Relaxed structures: Cu5Si

In Cu5Si, every Cu atom was replaced by Ni, Pd, Ag or Au. Each began in the structure of Cu5Si, and the atoms and the lattice relaxed within its symmetry.

Pd5Si (C2/m), unstable to distortion according to a learned potential, relaxed in PBEsol (VASP):
{"group": "C2/m", "cell": {"a": 8.839, "b": 4.167, "c": 5.326, "beta": 119.47}, "sites": [["Pd", "2a", 0, 0, 0], ["Pd", "4i", 0.1372, 0.5, 0.785], ["Pd", "4i", 0.1971, 0.5, 0.3248], ["Si", "2c", 0, 0, 0.5]]}

Ag5Si (C2/m), relaxed in PBEsol (VASP):
{"group": "C2/m", "cell": {"a": 9.286, "b": 4.362, "c": 5.569, "beta": 120.01}, "sites": [["Ag", "2a", 0, 0, 0], ["Ag", "4i", 0.1425, 0.5, 0.7938], ["Ag", "4i", 0.1897, 0.5, 0.323], ["Si", "2c", 0, 0, 0.5]]}

Au5Si (C2/m), unstable to distortion according to a learned potential, relaxed in PBEsol (VASP):
{"group": "C2/m", "cell": {"a": 9.424, "b": 4.269, "c": 5.616, "beta": 116.71}, "sites": [["Au", "2a", 0, 0, 0], ["Au", "4i", 0.1156, 0.5, 0.7752], ["Au", "4i", 0.209, 0.5, 0.3158], ["Si", "2c", 0, 0, 0.5]]}

Ni5Si (C2/m), held on the lattice of Cu5Si, spin-polarized, relaxed in r2SCAN (VASP):
{"group": "C2/m", "cell": {"a": 8.006, "b": 3.663, "c": 5.032, "beta": 109.67}, "sites": [["Ni", "2a", 0, 0, 0], ["Ni", "4i", 0.1585, 0.5, 0.8254], ["Ni", "4i", 0.172, 0.5, 0.3329], ["Si", "2c", 0, 0, 0.5]]}

Ni5Si (C2/m), held on the lattice of Cu5Si, spin-polarized, relaxed in PBEsol (VASP):
{"group": "C2/m", "cell": {"a": 7.993, "b": 3.638, "c": 5.025, "beta": 109.55}, "sites": [["Ni", "2a", 0, 0, 0], ["Ni", "4i", 0.16, 0.5, 0.825], ["Ni", "4i", 0.1708, 0.5, 0.3311], ["Si", "2c", 0, 0, 0.5]]}
